Relaxed structures: Fe3Pt

In Fe3Pt, one Fe atom in 24 was replaced by Re or Ir. All runs used one cell of 32 atoms, in which the atoms and the lattice relaxed.

Re substituting for Fe in Fe3Pt (Pm-3m), 1 in 24, spin-polarized, relaxed in PBEsol (doubtful):
{"group": "P4/mmm", "cell": {"a": 7.359, "c": 7.298}, "sites": [["Fe", "1b", 0, 0, 0.5], ["Fe", "1c", 0.5, 0.5, 0], ["Fe", "1d", 0.5, 0.5, 0.5], ["Fe", "2e", 0, 0.5, 0.5], ["Fe", "2f", 0, 0.5, 0], ["Fe", "8s", 0, 0.2467, 0.2497], ["Fe", "8t", 0.2468, 0.5, 0.2515], ["Pt", "4j", 0.2526, 0.2526, 0], ["Pt", "4k", 0.249, 0.249, 0.5], ["Re", "1a", 0, 0, 0]]}

Ir substituting for Fe in Fe3Pt (Pm-3m), 1 in 24, spin-polarized, relaxed in PBEsol:
{"group": "P4/mmm", "cell": {"a": 7.378, "c": 7.342}, "sites": [["Fe", "1b", 0, 0, 0.5], ["Fe", "1c", 0.5, 0.5, 0], ["Fe", "1d", 0.5, 0.5, 0.5], ["Fe", "2e", 0, 0.5, 0.5], ["Fe", "2f", 0, 0.5, 0], ["Fe", "8s", 0, 0.2499, 0.2492], ["Fe", "8t", 0.2489, 0.5, 0.252], ["Ir", "1a", 0, 0, 0], ["Pt", "4j", 0.2539, 0.2539, 0], ["Pt", "4k", 0.2491, 0.2491, 0.5]]}
